Relaxed structures: TiCu

Films of TiCu with (100) faces were cut to different thicknesses. Each has the bulk's composition, and bare surfaces. The in-plane lattice was held at the bulk's, and all atoms relaxed.

The (100) surface of TiCu (Pnma), 5.2 Å film, relaxed in PBE (Quantum ESPRESSO):
8
Lattice="4.203 0 0 0 5.3007 0 0 0 17.1146" pbc="T T F"
Ti 3.152 3.369 6.631
Cu 3.152 0.733 6.947
Cu 1.051 4.618 7.455
Ti 1.051 1.882 8.088
Ti 3.152 4.532 9.027
Cu 3.152 1.967 9.66
Cu 1.051 3.384 10.168
Ti 1.051 0.718 10.484

The (100) surface of TiCu (Pnma), 7.8 Å film, relaxed in PBE (Quantum ESPRESSO):
12
Lattice="4.203 0 0 0 5.3007 0 0 0 19.7178" pbc="T T F"
Ti 3.152 3.529 6.586
Cu 3.152 0.887 7.007
Cu 1.051 4.765 7.42
Ti 1.051 2.089 7.999
Ti 3.152 4.56 9.046
Cu 3.152 1.998 9.45
Cu 1.051 3.302 10.268
Ti 1.051 0.741 10.672
Ti 3.152 3.212 11.719
Cu 3.152 0.536 12.298
Cu 1.051 4.413 12.71
Ti 1.051 1.772 13.132

The (100) surface of TiCu (Pnma), 10.4 Å film, relaxed in PBE (Quantum ESPRESSO):
16
Lattice="4.203 0 0 0 5.3007 0 0 0 22.321" pbc="T T F"
Ti 3.152 3.658 6.501
Cu 3.152 1.01 7.161
Cu 1.051 4.956 7.435
Ti 1.051 2.31 8.009
Ti 3.152 4.231 8.988
Cu 3.152 1.663 9.651
Cu 1.051 2.994 10.415
Ti 1.051 0.382 10.496
Ti 3.152 3.032 11.825
Cu 3.152 0.344 11.906
Cu 1.051 4.313 12.67
Ti 1.051 1.58 13.333
Ti 3.152 4.96 14.312
Cu 3.152 2.306 14.886
Cu 1.051 3.66 15.16
Ti 1.051 1.007 15.82
